Trigonal Ni2CuInSb from first principles

The starting structure is that of Ni3InSb (P-6m2), with 1/3 of the Ni replaced by Cu in one ordered arrangement.

PBEsol: plane-wave DFT (VASP), gave the structure
MACE-MPA-0: machine-learned potential, relaxed for itself

Computing times, on virtual CPUs of a shared server
Method | k-points | One run
PBEsol (VASP) | 10×10×7 | 1.8 min on 1 CPU
r2SCAN (VASP) | 10×10×7 | 6.1 min on 2 CPUs
MACE-MPA-0 | n/a | under 1 s on 1 CPU
One run is the wall time to compute the 5-atom cell from scratch, at fixed geometry with those k-points, plus any analysis of its bands, orbitals and charges, which differs between methods.

The density of states is a broadened average over interpolated bands, and can be 20% or more from the value at the Fermi level itself. The properties listed below are for a state with no moment on Ni.

The crystal is trigonal, P3m1 (No. 156), with a = 4.155 Å, c = 5.209 Å. Its sites are Ni 1b (1/3, 2/3, 0.739), 1a (0, 0, 0.482); Cu 1b (1/3, 2/3, 0.242); In 1a (0, 0, 0.992); Sb 1c (2/3, 1/3, 0.545).

Formation energy (eV/atom): PBEsol gives −0.149, MACE-MPA-0 gives −0.114
Volume per atom (Å³): PBEsol gives 15.57, MACE-MPA-0 gives 16.21
Bulk modulus (GPa): MACE-MPA-0 gives 104
Density of states at E_F (states/eV per atom): PBEsol gives 0.36

It has no band gap in PBEsol, and the states at the Fermi level are mainly Ni d.

At 0 K, MACE-MPA-0 finds no imaginary vibration in a supercell of 40 atoms.